Relaxed structures: FeCo2Pd

Biaxial strain was applied to FeCo2Pd in the (110) plane. Positive strain is tensile. The atoms and the rest of the lattice relaxed, so that the only stress is the imposed one.

FeCo2Pd (P4mm), +1.2% biaxial strain in the (110) plane, spin-polarized, relaxed in PBE (VASP):
{"group": "Cmm2", "cell": {"a": 3.671, "b": 3.772, "c": 7.204}, "sites": [["Co", "2a", 0, 0, 0.4764], ["Co", "2b", 0, 0.5, 0.2585], ["Fe", "2a", 0, 0, 0.0186], ["Pd", "2b", 0, 0.5, 0.7464]]}

FeCo2Pd (P4mm), +2.4% biaxial strain in the (110) plane, spin-polarized, relaxed in PBE (VASP):
{"group": "Cmm2", "cell": {"a": 3.613, "b": 3.817, "c": 7.29}, "sites": [["Co", "2a", 0, 0, 0.4767], ["Co", "2b", 0, 0.5, 0.2584], ["Fe", "2a", 0, 0, 0.0184], ["Pd", "2b", 0, 0.5, 0.7464]]}

FeCo2Pd (P4mm), +3.6% biaxial strain in the (110) plane, spin-polarized, relaxed in PBE (VASP):
{"group": "Cmm2", "cell": {"a": 3.555, "b": 3.861, "c": 7.375}, "sites": [["Co", "2a", 0, 0, 0.4771], ["Co", "2b", 0, 0.5, 0.2582], ["Fe", "2a", 0, 0, 0.0183], ["Pd", "2b", 0, 0.5, 0.7465]]}

FeCo2Pd (P4mm), +3.6% biaxial strain in the (110) plane, other dimensions held, spin-polarized, relaxed in PBE (VASP):
{"group": "Cmm2", "cell": {"a": 3.727, "b": 3.861, "c": 7.375}, "sites": [["Co", "2a", 0, 0, 0.4752], ["Co", "2b", 0, 0.5, 0.2594], ["Fe", "2a", 0, 0, 0.019], ["Pd", "2b", 0, 0.5, 0.7464]]}
